Relaxed structures: CaAgP

Films of CaAgP with (10-10) faces were cut to different thicknesses. Each has the bulk's composition, and bare surfaces. The in-plane lattice was held at the bulk's, and all atoms relaxed.

CaAgP (P-62m), relaxed in PBE (VASP):
{"group": "P-62m", "cell": {"a": 7.065, "c": 4.2}, "sites": [["Ag", "3f", 0, 0.2525, 0], ["Ca", "3g", 0, 0.5888, 0.5], ["P", "1b", 0, 0, 0.5], ["P", "2c", "1/3", "2/3", 0]]}

The (10-10) surface of CaAgP (P-62m), 6.1 Å film, relaxed in PBE (VASP):
9
Lattice="7.0646 0 0 0 4.2004 0 0 0 18.0284" pbc="T T F"
Ca 5.249 2.1 6.549
P 7 0 6.967
Ag 2.441 0 7.554
Ag 5.281 0 9.014
Ca 0.604 2.1 9.014
P 3.59 2.1 9.014
Ag 2.441 0 10.475
P 7 0 11.062
Ca 5.249 2.1 11.48

The (10-10) surface of CaAgP (P-62m), 12.2 Å film, relaxed in PBE (VASP):
18
Lattice="7.0646 0 0 0 4.2004 0 0 0 24.1441" pbc="T T F"
Ca 5.256 2.1 6.541
P 6.995 0 7.003
Ag 2.435 0 7.614
P 3.555 2.1 8.9
Ag 5.297 0 9.007
Ca 0.612 2.1 8.982
Ag 2.657 0 10.582
P 0.003 0 11.075
Ca 4.98 2.1 11.5
Ca 1.448 2.1 12.645
P 3.536 0 13.069
Ag 6.19 0 13.562
Ag 1.765 0 15.137
P 0.023 2.1 15.244
Ca 4.144 2.1 15.162
Ag 5.967 0 16.53
P 3.462 0 17.141
Ca 1.723 2.1 17.604

The (10-10) surface of CaAgP (P-62m), 18.3 Å film, relaxed in PBE (VASP):
27
Lattice="7.0646 0 0 0 4.2004 0 0 0 30.2598" pbc="T T F"
Ca 5.251 2.1 6.545
P 6.991 0 6.997
Ag 2.434 0 7.613
P 3.556 2.1 8.911
Ag 5.301 0 9.013
Ca 0.612 2.1 8.977
Ag 2.661 0 10.578
P 0.005 0 11.069
Ca 4.994 2.1 11.507
Ca 1.442 2.1 12.617
P 3.533 0 13.089
Ag 6.171 0 13.58
Ag 1.781 0 15.13
Ca 4.159 2.1 15.13
P 7.06 2.1 15.13
Ag 6.171 0 16.679
P 3.533 0 17.171
Ca 1.442 2.1 17.643
Ca 4.994 2.1 18.753
P 0.005 0 19.191
Ag 2.661 0 19.682
Ag 5.301 0 21.247
Ca 0.612 2.1 21.283
P 3.556 2.1 21.349
Ag 2.434 0 22.647
P 6.991 0 23.262
Ca 5.251 2.1 23.715
